Relaxed structures: ZnS

Superlattices of ZnS and MgS were built with (0001) interfaces. Each has n planes of Zn and then n of Mg, and n was varied. Each stands free: its atoms and lattice relaxed, so the two kinds of layer share one in-plane lattice. The two pure crystals are given unstrained, in the same structure.

ZnS (P63mc), relaxed in BLYP+U (our DFT code):
{"group": "P6_3mc", "cell": {"a": 3.925, "c": 6.439}, "sites": [["S", "2b", "1/3", "2/3", 0.3747], ["Zn", "2b", "1/3", "2/3", 0.0001]]}

ZnS (P63mc), relaxed in r2SCAN+rVV10 (our DFT code):
{"group": "P6_3mc", "cell": {"a": 3.79, "c": 6.224}, "sites": [["S", "2b", "1/3", "2/3", 0.3744], ["Zn", "2b", "1/3", "2/3", 0.0004]]}

ZnS (P63mc), relaxed in HISS (our DFT code):
{"group": "P6_3mc", "cell": {"a": 3.808, "c": 6.242}, "sites": [["S", "2b", "1/3", "2/3", 0.3748], ["Zn", "2b", "1/3", "2/3", 0]]}

ZnS (P63mc), relaxed in WC (SIESTA):
{"group": "P6_3mc", "cell": {"a": 3.818, "c": 6.256}, "sites": [["S", "2b", "1/3", "2/3", 0.3748], ["Zn", "2b", "1/3", "2/3", 0]]}

MgZnS2 (P3m1), 1 + 1 superlattice, relaxed in HSE06 (our DFT code):
{"group": "P3m1", "cell": {"a": 3.927, "c": 6.392}, "sites": [["Mg", "1b", "1/3", "2/3", 0.9981], ["S", "1b", "1/3", "2/3", 0.3833], ["S", "1c", "2/3", "1/3", 0.868], ["Zn", "1c", "2/3", "1/3", 0.5002]]}

MgZnS2 (P3m1), 1 + 1 superlattice, relaxed in PBEsol (VASP):
{"group": "P3m1", "cell": {"a": 3.892, "c": 6.363}, "sites": [["Mg", "1b", "1/3", "2/3", 0.9992], ["S", "1b", "1/3", "2/3", 0.3852], ["S", "1c", "2/3", "1/3", 0.8651], ["Zn", "1c", "2/3", "1/3", 0.5002]]}

MgZnS2 (P3m1), 1 + 1 superlattice, relaxed in r2SCAN (our DFT code):
{"group": "P3m1", "cell": {"a": 3.91, "c": 6.384}, "sites": [["Mg", "1b", "1/3", "2/3", 0.9985], ["S", "1b", "1/3", "2/3", 0.3841], ["S", "1c", "2/3", "1/3", 0.8665], ["Zn", "1c", "2/3", "1/3", 0.5005]]}

MgZnS2 (P3m1), 1 + 1 superlattice, relaxed in BLYP+U (our DFT code):
{"group": "P3m1", "cell": {"a": 4.004, "c": 6.52}, "sites": [["Mg", "1b", "1/3", "2/3", 0.997], ["S", "1b", "1/3", "2/3", 0.3807], ["S", "1c", "2/3", "1/3", 0.8704], ["Zn", "1c", "2/3", "1/3", 0.5015]]}

MgZnS2 (P3m1), 1 + 1 superlattice, relaxed in r2SCAN+rVV10 (our DFT code):
{"group": "P3m1", "cell": {"a": 3.896, "c": 6.367}, "sites": [["Mg", "1b", "1/3", "2/3", 0.9989], ["S", "1b", "1/3", "2/3", 0.3841], ["S", "1c", "2/3", "1/3", 0.8662], ["Zn", "1c", "2/3", "1/3", 0.5004]]}

MgZnS2 (P3m1), 1 + 1 superlattice, relaxed in HISS (our DFT code):
{"group": "P3m1", "cell": {"a": 3.906, "c": 6.37}, "sites": [["Mg", "1b", "1/3", "2/3", 0.9983], ["S", "1b", "1/3", "2/3", 0.3839], ["S", "1c", "2/3", "1/3", 0.8671], ["Zn", "1c", "2/3", "1/3", 0.5003]]}

MgZnS2 (P3m1), 1 + 1 superlattice, relaxed in WC (SIESTA):
{"group": "P3m1", "cell": {"a": 3.929, "c": 6.41}, "sites": [["Mg", "1b", "1/3", "2/3", 0.9987], ["S", "1b", "1/3", "2/3", 0.3848], ["S", "1c", "2/3", "1/3", 0.8659], ["Zn", "1c", "2/3", "1/3", 0.5001]]}

MgZnS2 (P3m1), 2 + 2 superlattice, relaxed in HSE06 (our DFT code):
{"group": "P3m1", "cell": {"a": 3.922, "c": 12.801}, "sites": [["Mg", "1b", "1/3", "2/3", 0.9952], ["Mg", "1c", "2/3", "1/3", 0.2536], ["S", "1b", "1/3", "2/3", 0.1868], ["S", "1b", "1/3", "2/3", 0.6883], ["S", "1c", "2/3", "1/3", 0.4457], ["S", "1c", "2/3", "1/3", 0.9297], ["Zn", "1b", "1/3", "2/3", 0.5043], ["Zn", "1c", "2/3", "1/3", 0.746]]}

MgZnS2 (P3m1), 2 + 2 superlattice, relaxed in PBEsol (VASP):
{"group": "P3m1", "cell": {"a": 3.887, "c": 12.747}, "sites": [["Mg", "1b", "1/3", "2/3", 0.9947], ["Mg", "1c", "2/3", "1/3", 0.2552], ["S", "1b", "1/3", "2/3", 0.1864], ["S", "1b", "1/3", "2/3", 0.6881], ["S", "1c", "2/3", "1/3", 0.4477], ["S", "1c", "2/3", "1/3", 0.9271], ["Zn", "1b", "1/3", "2/3", 0.5054], ["Zn", "1c", "2/3", "1/3", 0.7449]]}

MgZnS2 (P3m1), 2 + 2 superlattice, relaxed in r2SCAN (our DFT code):
{"group": "P3m1", "cell": {"a": 3.905, "c": 12.784}, "sites": [["Mg", "1b", "1/3", "2/3", 0.9949], ["Mg", "1c", "2/3", "1/3", 0.2544], ["S", "1b", "1/3", "2/3", 0.1866], ["S", "1b", "1/3", "2/3", 0.6882], ["S", "1c", "2/3", "1/3", 0.4467], ["S", "1c", "2/3", "1/3", 0.9283], ["Zn", "1b", "1/3", "2/3", 0.5051], ["Zn", "1c", "2/3", "1/3", 0.7455]]}

MgZnS2 (P3m1), 2 + 2 superlattice, relaxed in BLYP+U (our DFT code):
{"group": "P3m1", "cell": {"a": 4.0, "c": 13.052}, "sites": [["Mg", "1b", "1/3", "2/3", 0.9959], ["Mg", "1c", "2/3", "1/3", 0.2519], ["S", "1b", "1/3", "2/3", 0.1866], ["S", "1b", "1/3", "2/3", 0.6884], ["S", "1c", "2/3", "1/3", 0.4433], ["S", "1c", "2/3", "1/3", 0.9321], ["Zn", "1b", "1/3", "2/3", 0.5036], ["Zn", "1c", "2/3", "1/3", 0.7477]]}

MgZnS2 (P3m1), 2 + 2 superlattice, relaxed in r2SCAN+rVV10 (our DFT code):
{"group": "P3m1", "cell": {"a": 3.891, "c": 12.751}, "sites": [["Mg", "1b", "1/3", "2/3", 0.9949], ["Mg", "1c", "2/3", "1/3", 0.2547], ["S", "1b", "1/3", "2/3", 0.1865], ["S", "1b", "1/3", "2/3", 0.6881], ["S", "1c", "2/3", "1/3", 0.4469], ["S", "1c", "2/3", "1/3", 0.928], ["Zn", "1b", "1/3", "2/3", 0.5052], ["Zn", "1c", "2/3", "1/3", 0.7453]]}

MgZnS2 (P3m1), 2 + 2 superlattice, relaxed in HISS (our DFT code):
{"group": "P3m1", "cell": {"a": 3.902, "c": 12.756}, "sites": [["Mg", "1b", "1/3", "2/3", 0.995], ["Mg", "1c", "2/3", "1/3", 0.2541], ["S", "1b", "1/3", "2/3", 0.1867], ["S", "1b", "1/3", "2/3", 0.6882], ["S", "1c", "2/3", "1/3", 0.4463], ["S", "1c", "2/3", "1/3", 0.9289], ["Zn", "1b", "1/3", "2/3", 0.5047], ["Zn", "1c", "2/3", "1/3", 0.7457]]}

MgZnS2 (P3m1), 3 + 3 superlattice, relaxed in HSE06 (our DFT code):
{"group": "P3m1", "cell": {"a": 3.921, "c": 19.209}, "sites": [["Mg", "1b", "1/3", "2/3", 0.3385], ["Mg", "1b", "1/3", "2/3", 0.9941], ["Mg", "1c", "2/3", "1/3", 0.1664], ["S", "1b", "1/3", "2/3", 0.1218], ["S", "1b", "1/3", "2/3", 0.4665], ["S", "1b", "1/3", "2/3", 0.7895], ["S", "1c", "2/3", "1/3", 0.2939], ["S", "1c", "2/3", "1/3", 0.6282], ["S", "1c", "2/3", "1/3", 0.9504], ["Zn", "1b", "1/3", "2/3", 0.6667], ["Zn", "1c", "2/3", "1/3", 0.5056], ["Zn", "1c", "2/3", "1/3", 0.828]]}

MgZnS2 (P3m1), 3 + 3 superlattice, relaxed in PBEsol (VASP):
{"group": "P3m1", "cell": {"a": 3.885, "c": 19.133}, "sites": [["Mg", "1b", "1/3", "2/3", 0.3403], ["Mg", "1b", "1/3", "2/3", 0.9931], ["Mg", "1c", "2/3", "1/3", 0.1667], ["S", "1b", "1/3", "2/3", 0.1207], ["S", "1b", "1/3", "2/3", 0.4685], ["S", "1b", "1/3", "2/3", 0.7886], ["S", "1c", "2/3", "1/3", 0.2943], ["S", "1c", "2/3", "1/3", 0.6288], ["S", "1c", "2/3", "1/3", 0.948], ["Zn", "1b", "1/3", "2/3", 0.6668], ["Zn", "1c", "2/3", "1/3", 0.5071], ["Zn", "1c", "2/3", "1/3", 0.8266]]}

MgZnS2 (P3m1), 3 + 3 superlattice, relaxed in r2SCAN (our DFT code):
{"group": "P3m1", "cell": {"a": 3.904, "c": 19.183}, "sites": [["Mg", "1b", "1/3", "2/3", 0.3395], ["Mg", "1b", "1/3", "2/3", 0.9935], ["Mg", "1c", "2/3", "1/3", 0.1665], ["S", "1b", "1/3", "2/3", 0.1212], ["S", "1b", "1/3", "2/3", 0.4676], ["S", "1b", "1/3", "2/3", 0.7889], ["S", "1c", "2/3", "1/3", 0.2942], ["S", "1c", "2/3", "1/3", 0.6286], ["S", "1c", "2/3", "1/3", 0.9491], ["Zn", "1b", "1/3", "2/3", 0.6668], ["Zn", "1c", "2/3", "1/3", 0.5066], ["Zn", "1c", "2/3", "1/3", 0.8272]]}

MgZnS2 (P3m1), 3 + 3 superlattice, relaxed in BLYP+U (our DFT code):
{"group": "P3m1", "cell": {"a": 3.999, "c": 19.588}, "sites": [["Mg", "1b", "1/3", "2/3", 0.3366], ["Mg", "1b", "1/3", "2/3", 0.9954], ["Mg", "1c", "2/3", "1/3", 0.1661], ["S", "1b", "1/3", "2/3", 0.1225], ["S", "1b", "1/3", "2/3", 0.4641], ["S", "1b", "1/3", "2/3", 0.7903], ["S", "1c", "2/3", "1/3", 0.293], ["S", "1c", "2/3", "1/3", 0.6275], ["S", "1c", "2/3", "1/3", 0.9528], ["Zn", "1b", "1/3", "2/3", 0.667], ["Zn", "1c", "2/3", "1/3", 0.5044], ["Zn", "1c", "2/3", "1/3", 0.8299]]}

MgZnS2 (P3m1), 3 + 3 superlattice, relaxed in r2SCAN+rVV10 (our DFT code):
{"group": "P3m1", "cell": {"a": 3.89, "c": 19.134}, "sites": [["Mg", "1b", "1/3", "2/3", 0.3398], ["Mg", "1b", "1/3", "2/3", 0.9934], ["Mg", "1c", "2/3", "1/3", 0.1667], ["S", "1b", "1/3", "2/3", 0.1211], ["S", "1b", "1/3", "2/3", 0.4678], ["S", "1b", "1/3", "2/3", 0.7887], ["S", "1c", "2/3", "1/3", 0.2943], ["S", "1c", "2/3", "1/3", 0.6286], ["S", "1c", "2/3", "1/3", 0.9487], ["Zn", "1b", "1/3", "2/3", 0.6667], ["Zn", "1c", "2/3", "1/3", 0.5068], ["Zn", "1c", "2/3", "1/3", 0.827]]}

MgZnS2 (P3m1), 3 + 3 superlattice, relaxed in HISS (our DFT code):
{"group": "P3m1", "cell": {"a": 3.901, "c": 19.143}, "sites": [["Mg", "1b", "1/3", "2/3", 0.3391], ["Mg", "1b", "1/3", "2/3", 0.9937], ["Mg", "1c", "2/3", "1/3", 0.1665], ["S", "1b", "1/3", "2/3", 0.1215], ["S", "1b", "1/3", "2/3", 0.4672], ["S", "1b", "1/3", "2/3", 0.7891], ["S", "1c", "2/3", "1/3", 0.2941], ["S", "1c", "2/3", "1/3", 0.6284], ["S", "1c", "2/3", "1/3", 0.9496], ["Zn", "1b", "1/3", "2/3", 0.6667], ["Zn", "1c", "2/3", "1/3", 0.5061], ["Zn", "1c", "2/3", "1/3", 0.8275]]}

MgS (P63mc), relaxed in BLYP+U (our DFT code):
{"group": "P6_3mc", "cell": {"a": 4.082, "c": 6.578}, "sites": [["Mg", "2b", "1/3", "2/3", 0.9978], ["S", "2b", "1/3", "2/3", 0.377]]}

MgS (P63mc), relaxed in r2SCAN+rVV10 (our DFT code):
{"group": "P6_3mc", "cell": {"a": 4.019, "c": 6.437}, "sites": [["Mg", "2b", "1/3", "2/3", 0.997], ["S", "2b", "1/3", "2/3", 0.3778]]}

MgS (P63mc), relaxed in HISS (our DFT code):
{"group": "P6_3mc", "cell": {"a": 4.02, "c": 6.433}, "sites": [["Mg", "2b", "1/3", "2/3", 0.9968], ["S", "2b", "1/3", "2/3", 0.378]]}

MgS (P63mc), relaxed in WC (SIESTA):
{"group": "P6_3mc", "cell": {"a": 4.073, "c": 6.45}, "sites": [["Mg", "2b", "1/3", "2/3", 0.9954], ["S", "2b", "1/3", "2/3", 0.3794]]}
